Relaxed structures: BaTa2O6

In BaTa2O6, every Ta atom was replaced by Nb or Sb. Each began in the structure of BaTa2O6, and the atoms and the lattice relaxed within its symmetry.

BaTa2O6 (P4/mmm), relaxed in PBEsol (ABINIT):
{"group": "P4/mmm", "cell": {"a": 3.954, "c": 8.045}, "sites": [["Ba", "1a", 0, 0, 0], ["O", "1c", 0.5, 0.5, 0], ["O", "1d", 0.5, 0.5, 0.5], ["O", "4i", 0, 0.5, 0.2423], ["Ta", "2h", 0.5, 0.5, 0.2641]]}

BaTa2O6 (P4/mmm), relaxed in TM (VASP):
{"group": "P4/mmm", "cell": {"a": 3.978, "c": 8.103}, "sites": [["Ba", "1a", 0, 0, 0], ["O", "1c", 0.5, 0.5, 0], ["O", "1d", 0.5, 0.5, 0.5], ["O", "4i", 0, 0.5, 0.242], ["Ta", "2h", 0.5, 0.5, 0.2643]]}

BaNb2O6 (P4/mmm), unstable to distortion according to a learned potential, relaxed in r2SCAN (our DFT code):
{"group": "P4/mmm", "cell": {"a": 3.969, "c": 8.105}, "sites": [["Ba", "1a", 0, 0, 0], ["Nb", "2h", 0.5, 0.5, 0.2653], ["O", "1c", 0.5, 0.5, 0], ["O", "1d", 0.5, 0.5, 0.5], ["O", "4i", 0, 0.5, 0.2428]]}

BaNb2O6 (P4/mmm), unstable to distortion according to a learned potential, relaxed in TM (VASP):
{"group": "P4/mmm", "cell": {"a": 3.976, "c": 8.11}, "sites": [["Ba", "1a", 0, 0, 0], ["Nb", "2h", 0.5, 0.5, 0.2648], ["O", "1c", 0.5, 0.5, 0], ["O", "1d", 0.5, 0.5, 0.5], ["O", "4i", 0, 0.5, 0.242]]}

BaSb2O6 (P4/mmm), relaxed in PBEsol (ABINIT):
{"group": "P4/mmm", "cell": {"a": 3.973, "c": 8.119}, "sites": [["Ba", "1a", 0, 0, 0], ["O", "1c", 0.5, 0.5, 0], ["O", "1d", 0.5, 0.5, 0.5], ["O", "4i", 0, 0.5, 0.2334], ["Sb", "2h", 0.5, 0.5, 0.2651]]}

BaSb2O6 (P4/mmm), relaxed in TM (VASP):
{"group": "P4/mmm", "cell": {"a": 3.965, "c": 8.096}, "sites": [["Ba", "1a", 0, 0, 0], ["O", "1c", 0.5, 0.5, 0], ["O", "1d", 0.5, 0.5, 0.5], ["O", "4i", 0, 0.5, 0.2355], ["Sb", "2h", 0.5, 0.5, 0.2648]]}
